Relaxed structures: ScTeSe

The amount of P in ScTeSe was varied, by putting it in place of one Te atom in cells of 36, 24 and 12 atoms. In each cell the atoms and the lattice relaxed.

ScTeSe (Cmcm), relaxed in PBEsol:
{"group": "Cmcm", "cell": {"a": 3.939, "b": 14.492, "c": 5.365}, "sites": [["Sc", "4c", 0, 0.1889, 0.75], ["Se", "4c", 0, 0.1854, 0.25], ["Te", "4c", 0, 0.4626, 0.25]]}

ScTeSe (Cmcm), relaxed in HSE06:
{"group": "Cmcm", "cell": {"a": 4.027, "b": 14.569, "c": 5.514}, "sites": [["Sc", "4c", 0, 0.1808, 0.75], ["Se", "4c", 0, 0.195, 0.25], ["Te", "4c", 0, 0.4692, 0.25]]}

ScTeSe (Cmcm), relaxed in HISS:
{"group": "Cmcm", "cell": {"a": 4.032, "b": 14.514, "c": 5.52}, "sites": [["Sc", "4c", 0, 0.1792, 0.75], ["Se", "4c", 0, 0.1969, 0.25], ["Te", "4c", 0, 0.4708, 0.25]]}

P substituting for Te in ScTeSe (Cmcm), 8.33% P, relaxed in r2SCAN:
{"group": "Imm2", "cell": {"a": 10.801, "b": 12.149, "c": 14.642}, "sites": [["P", "2a", 0, 0, 0.419], ["Sc", "2a", 0, 0, 0.0608], ["Sc", "2b", 0, 0.5, 0.5622], ["Sc", "4c", 0.2497, 0, 0.6886], ["Sc", "4d", 0, 0.1591, 0.5515], ["Sc", "4d", 0, 0.3397, 0.0554], ["Sc", "8e", 0.2478, 0.1649, 0.193], ["Se", "2a", 0, 0, 0.6817], ["Se", "2b", 0, 0.5, 0.1843], ["Se", "4c", 0.2498, 0.5, 0.5683], ["Se", "4d", 0, 0.1695, 0.1803], ["Se", "4d", 0, 0.3312, 0.681], ["Se", "8e", 0.2496, 0.1678, 0.5681], ["Te", "2b", 0, 0.5, 0.9105], ["Te", "4c", 0.2169, 0, 0.3442], ["Te", "4d", 0, 0.1662, 0.9105], ["Te", "4d", 0, 0.333, 0.4097], ["Te", "8e", 0.2495, 0.1661, 0.8395]]}

P substituting for Te in ScTeSe (Cmcm), 8.33% P, relaxed in PBEsol:
{"group": "Imm2", "cell": {"a": 10.647, "b": 11.78, "c": 14.432}, "sites": [["P", "2b", 0, 0.5, 0.331], ["Sc", "2a", 0, 0, 0.1848], ["Sc", "2b", 0, 0.5, 0.6852], ["Sc", "4c", 0.2499, 0.5, 0.0652], ["Sc", "4d", 0, 0.1619, 0.6894], ["Sc", "4d", 0, 0.3402, 0.1926], ["Sc", "8e", 0.2482, 0.3347, 0.562], ["Se", "2a", 0, 0, 0.5591], ["Se", "2b", 0, 0.5, 0.0605], ["Se", "4c", 0.2498, 0, 0.1892], ["Se", "4d", 0, 0.1693, 0.0623], ["Se", "4d", 0, 0.3306, 0.5617], ["Se", "8e", 0.2498, 0.3322, 0.1894], ["Te", "2a", 0, 0, 0.8401], ["Te", "4c", 0.2207, 0.5, 0.4057], ["Te", "4d", 0, 0.1681, 0.3389], ["Te", "4d", 0, 0.3335, 0.8377], ["Te", "8e", 0.2497, 0.3334, 0.9121]]}

P substituting for Te in ScTeSe (Cmcm), 8.33% P, relaxed in HSE06:
{"group": "Imm2", "cell": {"a": 10.8, "b": 12.129, "c": 14.574}, "sites": [["P", "2b", 0, 0.5, 0.3321], ["Sc", "2a", 0, 0, 0.1892], ["Sc", "2b", 0, 0.5, 0.6905], ["Sc", "4c", 0.2498, 0.5, 0.0603], ["Sc", "4d", 0, 0.1596, 0.6956], ["Sc", "4d", 0, 0.3408, 0.1997], ["Sc", "8e", 0.2476, 0.3352, 0.5558], ["Se", "2a", 0, 0, 0.5655], ["Se", "2b", 0, 0.5, 0.069], ["Se", "4c", 0.2497, 0, 0.1814], ["Se", "4d", 0, 0.1687, 0.0699], ["Se", "4d", 0, 0.3307, 0.5706], ["Se", "8e", 0.2495, 0.3322, 0.181], ["Te", "2a", 0, 0, 0.8389], ["Te", "4c", 0.2153, 0.5, 0.4052], ["Te", "4d", 0, 0.1669, 0.3419], ["Te", "4d", 0, 0.3335, 0.841], ["Te", "8e", 0.2494, 0.3339, 0.9091]]}

P substituting for Te in ScTeSe (Cmcm), 8.33% P, relaxed in HISS:
{"group": "Imm2", "cell": {"a": 10.826, "b": 12.143, "c": 14.568}, "sites": [["P", "2a", 0, 0, 0.4178], ["Sc", "2a", 0, 0, 0.0566], ["Sc", "2b", 0, 0.5, 0.5591], ["Sc", "4c", 0.2499, 0, 0.6915], ["Sc", "4d", 0, 0.1602, 0.5496], ["Sc", "4d", 0, 0.3423, 0.0521], ["Sc", "8e", 0.2466, 0.1645, 0.1959], ["Se", "2a", 0, 0, 0.6788], ["Se", "2b", 0, 0.5, 0.1835], ["Se", "4c", 0.2497, 0.5, 0.5706], ["Se", "4d", 0, 0.1693, 0.1755], ["Se", "4d", 0, 0.3322, 0.6781], ["Se", "8e", 0.2489, 0.1677, 0.5718], ["Te", "2b", 0, 0.5, 0.9135], ["Te", "4c", 0.2089, 0, 0.344], ["Te", "4d", 0, 0.1671, 0.9069], ["Te", "4d", 0, 0.3329, 0.4065], ["Te", "8e", 0.2493, 0.1662, 0.8427]]}

P substituting for Te in ScTeSe (Cmcm), 12.5% P, relaxed in r2SCAN:
24
Lattice="-2.0142 7.3152 -5.3899 2.0142 -7.3152 -5.3899 -6.052 -7.3178 0" pbc="T T T"
Sc -4.063 -2.66 -9.457
Se -2.031 -4.471 -9.431
Te -2.011 -0.51 -9.431
Te -4.042 -7.761 -9.077
Sc -3.979 -12 -6.737
Te -0.023 -6.83 -6.737
P -4.042 -6.671 -6.737
Sc -5.965 -4.705 -6.737
Sc -2.118 -4.719 -6.737
Se -0.033 -2.908 -6.737
Se -4.047 -2.801 -6.737
Te -1.988 0.49 -6.737
Se -1.98 4.454 -6.737
Te -4.042 -7.761 -4.398
Sc 0.025 -2.689 -4.069
Se -4.023 -11.811 -4.039
Se -6.037 -4.496 -4.046
Se -2.031 -4.471 -4.044
Sc -4.063 -2.66 -4.018
Te -2.011 -0.51 -4.044
Sc -1.989 4.626 -4.016
Te -4.027 -6.797 -1.347
Sc -2.062 -4.659 -1.347
Se -4.028 -2.809 -1.347

P substituting for Te in ScTeSe (Cmcm), 12.5% P, relaxed in PBEsol:
24
Lattice="-1.9515 7.2124 -5.3126 1.9515 -7.2124 -5.3126 -5.8578 -7.2133 0" pbc="T T T"
Se -1.965 -4.524 -9.296
Sc -3.93 -2.695 -9.317
Te -1.949 -0.528 -9.297
Te -3.912 -7.66 -8.98
Sc -3.862 -11.753 -6.641
Te -0.026 -6.705 -6.641
P -3.911 -6.579 -6.641
Sc -5.782 -4.557 -6.641
Sc -2.037 -4.572 -6.641
Se -0.037 -2.746 -6.641
Se -3.915 -2.647 -6.641
Te -1.916 0.509 -6.641
Se -1.911 4.505 -6.641
Te -3.912 -7.66 -4.302
Se -3.896 -11.76 -3.982
Se -5.848 -4.548 -3.987
Se -1.965 -4.524 -3.985
Sc -3.93 -2.695 -3.965
Sc 0.021 -2.719 -4.004
Te -1.949 -0.528 -3.985
Sc -1.93 4.494 -3.965
Te -3.899 -6.693 -1.328
Sc -1.985 -4.525 -1.328
Se -3.895 -2.662 -1.328

P substituting for Te in ScTeSe (Cmcm), 12.5% P, relaxed in HSE06:
24
Lattice="-2.0159 7.2748 -5.3875 2.0159 -7.2748 -5.3875 -6.0567 -7.2772 0" pbc="T T T"
Sc -4.069 -2.618 -9.451
Se -2.033 -4.424 -9.429
Te -2.013 -0.486 -9.427
Te -4.045 -7.689 -9.09
Sc -3.984 -11.955 -6.734
Te -0.019 -6.814 -6.734
P -4.043 -6.642 -6.734
Sc -5.96 -4.714 -6.734
Sc -2.125 -4.723 -6.734
Se -0.029 -2.91 -6.734
Se -4.048 -2.802 -6.734
Te -1.995 0.464 -6.734
Se -1.983 4.401 -6.734
Te -4.045 -7.689 -4.379
Sc 0.028 -2.647 -4.065
Se -4.025 -11.73 -4.04
Se -6.041 -4.455 -4.041
Se -2.033 -4.424 -4.039
Sc -4.069 -2.618 -4.018
Te -2.013 -0.486 -4.042
Sc -1.988 4.627 -4.016
Te -4.031 -6.804 -1.347
Sc -2.064 -4.656 -1.347
Se -4.035 -2.808 -1.347

P substituting for Te in ScTeSe (Cmcm), 12.5% P, relaxed in HISS:
24
Lattice="-2.0197 7.2562 -5.3868 2.0197 -7.2562 -5.3868 -6.0682 -7.2586 0" pbc="T T T"
Se -2.036 -4.386 -9.429
Sc -4.077 -2.59 -9.45
Te -2.017 -0.467 -9.426
Te -4.053 -7.653 -9.084
Sc -3.993 -11.947 -6.733
Te -0.02 -6.816 -6.733
P -4.051 -6.63 -6.733
Sc -5.97 -4.724 -6.733
Sc -2.131 -4.731 -6.733
Se -0.026 -2.928 -6.733
Se -4.054 -2.819 -6.733
Te -1.998 0.445 -6.733
Se -1.991 4.364 -6.733
Te -4.053 -7.653 -4.383
Sc 0.028 -2.618 -4.065
Se -4.034 -11.672 -4.04
Se -6.054 -4.416 -4.04
Se -2.036 -4.386 -4.038
Sc -4.077 -2.59 -4.017
Te -2.017 -0.467 -4.041
Sc -1.991 4.638 -4.015
Te -4.04 -6.812 -1.347
Sc -2.066 -4.668 -1.347
Se -4.043 -2.832 -1.347

P substituting for Te in ScTeSe (Cmcm), 25% P, relaxed in r2SCAN:
12
Lattice="4.0284 0.0005 5.2897 -4.0284 -0.0005 5.2897 2.0132 -7.2967 0" pbc="T T T"
Se 2.012 -4.458 1.323
Sc -0.002 -2.645 1.329
Te 0.004 -6.861 3.967
P 4.029 -6.611 3.967
Sc 2.044 -4.747 3.967
Se -0.015 -2.873 3.967
Te 2.012 -0.449 6.282
Se 2.012 -4.458 6.612
Sc -0.002 -2.645 6.606
Te -2.017 -0.45 6.942
Sc 1.988 -4.738 9.257
Se 0.015 -2.846 9.257

P substituting for Te in ScTeSe (Cmcm), 25% P, relaxed in PBEsol:
12
Lattice="3.8747 0.0004 5.2371 -3.8747 -0.0004 5.2371 1.9367 -7.1955 0" pbc="T T T"
Se 1.935 -4.52 1.31
Sc -0.003 -2.684 1.31
Te 0.007 -6.729 3.928
P 3.877 -6.546 3.928
Sc 1.963 -4.596 3.928
Se -0.015 -2.717 3.928
Te 1.933 -0.452 6.241
Se 1.935 -4.52 6.546
Sc -0.003 -2.684 6.545
Te -1.942 -0.452 6.852
Sc 1.916 -4.587 9.165
Se 0.017 -2.685 9.165

P substituting for Te in ScTeSe (Cmcm), 25% P, relaxed in HSE06:
12
Lattice="4.0322 0.0008 5.2768 -4.0322 -0.0008 5.2768 2.0145 -7.2692 0" pbc="T T T"
Se 2.014 -4.424 1.319
Sc -0.002 -2.614 1.327
Te 0.003 -6.865 3.958
P 4.033 -6.586 3.958
Sc 2.047 -4.75 3.958
Se -0.011 -2.88 3.958
Te 2.014 -0.433 6.273
Se 2.014 -4.424 6.596
Sc -0.002 -2.614 6.588
Te -2.019 -0.434 6.919
Sc 1.988 -4.74 9.234
Se 0.01 -2.851 9.234

P substituting for Te in ScTeSe (Cmcm), 25% P, relaxed in HISS:
12
Lattice="4.0413 0.0004 5.2717 -4.0413 -0.0004 5.2717 2.0199 -7.2593 0" pbc="T T T"
Se 2.019 -4.389 1.317
Sc -0.002 -2.589 1.326
Te 0.003 -6.877 3.954
P 4.042 -6.582 3.954
Sc 2.051 -4.764 3.954
Se -0.01 -2.906 3.954
Te 2.019 -0.42 6.26
Se 2.019 -4.389 6.59
Sc -0.002 -2.589 6.582
Te -2.022 -0.42 6.919
Sc 1.993 -4.757 9.225
Se 0.01 -2.876 9.225
